Relaxed structures: Mg2NiGa8

One point defect at a time was put into Mg2NiGa8: Mg vacancy; Ga vacancy (site 1 of 3). The perfect cell has 33 atoms. Its lattice was held, and the atoms relaxed.

Mg2NiGa8 (P4/mmm), relaxed in r2SCAN:
{"group": "P4/mmm", "cell": {"a": 4.129, "c": 10.827}, "sites": [["Ga", "2e", 0, 0.5, 0.5], ["Ga", "2h", 0.5, 0.5, 0.3023], ["Ga", "4i", 0, 0.5, 0.1232], ["Mg", "2g", 0, 0, 0.3102], ["Ni", "1a", 0, 0, 0]]}

Mg2NiGa8 (P4/mmm), relaxed in PBEsol:
{"group": "P4/mmm", "cell": {"a": 4.104, "c": 10.97}, "sites": [["Ga", "2e", 0, 0.5, 0.5], ["Ga", "2h", 0.5, 0.5, 0.3032], ["Ga", "4i", 0, 0.5, 0.1225], ["Mg", "2g", 0, 0, 0.3104], ["Ni", "1a", 0, 0, 0]]}

A neutral Mg vacancy in Mg2NiGa8 (P4/mmm), 33-atom cell, relaxed in r2SCAN:
{"group": "Cmm2", "cell": {"a": 5.84, "b": 17.519, "c": 10.827}, "sites": [["Ga", "2b", 0, 0.5, 0.3032], ["Ga", "2b", 0, 0.5, 0.6987], ["Ga", "4c", 0.25, 0.25, 0.1265], ["Ga", "4c", 0.25, 0.25, 0.4986], ["Ga", "4c", 0.25, 0.25, 0.8799], ["Ga", "4e", 0, 0.1609, 0.304], ["Ga", "4e", 0, 0.1688, 0.6999], ["Ga", "8f", 0.2386, 0.0791, 0.4877], ["Ga", "8f", 0.2399, 0.0791, 0.1299], ["Ga", "8f", 0.2452, 0.4145, 0.8793], ["Mg", "2a", 0, 0, 0.6937], ["Mg", "4e", 0, 0.3326, 0.3072], ["Mg", "4e", 0, 0.3371, 0.6805], ["Ni", "2a", 0, 0, 0.9927], ["Ni", "4e", 0, 0.3345, 0.0102]]}

A neutral Mg vacancy in Mg2NiGa8 (P4/mmm), 33-atom cell, relaxed in PBEsol:
{"group": "Cmm2", "cell": {"a": 5.804, "b": 17.411, "c": 10.97}, "sites": [["Ga", "2b", 0, 0.5, 0.3025], ["Ga", "2b", 0, 0.5, 0.6982], ["Ga", "4c", 0.25, 0.25, 0.1249], ["Ga", "4c", 0.25, 0.25, 0.4996], ["Ga", "4c", 0.25, 0.25, 0.8807], ["Ga", "4e", 0, 0.1597, 0.3039], ["Ga", "4e", 0, 0.1684, 0.6986], ["Ga", "8f", 0.2417, 0.0795, 0.1287], ["Ga", "8f", 0.2418, 0.0796, 0.4883], ["Ga", "8f", 0.2462, 0.4152, 0.8801], ["Mg", "2a", 0, 0, 0.6918], ["Mg", "4e", 0, 0.3313, 0.307], ["Mg", "4e", 0, 0.3366, 0.6831], ["Ni", "2a", 0, 0, 0.9945], ["Ni", "4e", 0, 0.3347, 0.009]]}

A neutral Ga vacancy (site 1 of 3) in Mg2NiGa8 (P4/mmm), 33-atom cell, relaxed in r2SCAN:
{"group": "P2/m", "cell": {"a": 5.84, "b": 10.827, "c": 9.233, "beta": 108.43}, "sites": [["Ga", "1e", 0.5, 0.5, 0], ["Ga", "2i", 0, 0.1277, 0], ["Ga", "2j", 0.5, 0.1243, 0], ["Ga", "2l", 0.5, 0.2904, 0.5], ["Ga", "2n", 0.0021, 0.5, 0.275], ["Ga", "2n", 0.3645, 0.5, 0.6062], ["Ga", "4o", 0.1694, 0.1243, 0.3313], ["Ga", "4o", 0.1836, 0.2919, 0.841], ["Ga", "4o", 0.336, 0.1241, 0.6722], ["Mg", "2k", 0, 0.3085, 0.5], ["Mg", "4o", 0.3065, 0.3387, 0.1693], ["Ni", "1c", 0, 0, 0.5], ["Ni", "2m", 0.3311, 0, 0.1643]]}

A neutral Ga vacancy (site 1 of 3) in Mg2NiGa8 (P4/mmm), 33-atom cell, relaxed in PBEsol:
{"group": "P2/m", "cell": {"a": 5.804, "b": 10.97, "c": 9.176, "beta": 108.43}, "sites": [["Ga", "1e", 0.5, 0.5, 0], ["Ga", "2i", 0, 0.1259, 0], ["Ga", "2j", 0.5, 0.1233, 0], ["Ga", "2l", 0.5, 0.2924, 0.5], ["Ga", "2n", 0.0288, 0.5, 0.2827], ["Ga", "2n", 0.3727, 0.5, 0.6195], ["Ga", "4o", 0.1672, 0.1236, 0.3319], ["Ga", "4o", 0.1882, 0.2954, 0.8385], ["Ga", "4o", 0.3358, 0.1234, 0.6703], ["Mg", "2k", 0, 0.3114, 0.5], ["Mg", "4o", 0.3035, 0.3326, 0.1647], ["Ni", "1c", 0, 0, 0.5], ["Ni", "2m", 0.3312, 0, 0.1653]]}
